Computed properties of Ba4Mg4Al3Ga (I4mm)

Ba4Mg4Al3Ga was built from BaMgGa (P4/nmm) by replacing 75% of the Ga by Al in an ordered pattern.

How was it computed?
VASP relaxed the cell in r2SCAN, with PBE PAW potentials (Mg, Al, Ga_d, Ba_sv_GW), a 520 eV cutoff, Gaussian smearing of 0.1 eV. A copy was also relaxed with PBEsol (VASP) and the machine-learned potential PET-OMAD-S.

Computing times, on virtual CPUs of a shared Intel Xeon server
Method | k-points | One run
r2SCAN (VASP) | 5×5×5 | not given
r2SCAN (GPAW) | 5×5×5 | 16 min on 8 CPUs
PBEsol (VASP) | 5×5×5 | not given
MGGAC (VASP) | 5×5×5 | not given
PET-OMAD-S | n/a | under 1 s on 1 CPU
One run is the wall time to compute the 12-atom cell from scratch, at fixed geometry with those k-points, plus any analysis of its bands, orbitals and charges, which differs between methods.

The density of states is a broadened average over interpolated bands, and can be 20% or more from the value at the Fermi level itself.

Where are the atoms?
data_Ba4Mg4Al3Ga
_symmetry_space_group_name_H-M 'I4mm'
_symmetry_Int_Tables_number 107
_cell_length_a 6.866
_cell_length_b 6.866
_cell_length_c 16.287
_cell_angle_alpha 90
_cell_angle_beta 90
_cell_angle_gamma 90
loop_
_atom_site_label
_atom_site_fract_x
_atom_site_fract_y
_atom_site_fract_z
Mg1 0.2442 0.2442 0.2509
Al1 0 0.5 0.1508
Ga1 0 0 0.3518
Al2 0 0 0.8464
Ba1 0 0.5 0.4162
Ba2 0 0 0.5836
Ba3 0 0 0.0805

What does the calculation predict?
Property | r2SCAN | PBEsol | PET-OMAD-S
Formation energy (eV/atom) | −0.226 | −0.187 | −0.179
Volume per atom (Å³) | 31.99 | 30.71 | 30.77
Bulk modulus (GPa) | n/a | n/a | 24
Density of states within 0.4 eV of E_F (states/eV per atom) | 0.70 | 0.78 | n/a

It has no band gap in r2SCAN.

What is known of its stability?
At 0 K, PET-OMAD-S finds no imaginary vibration in a supercell of 48 atoms.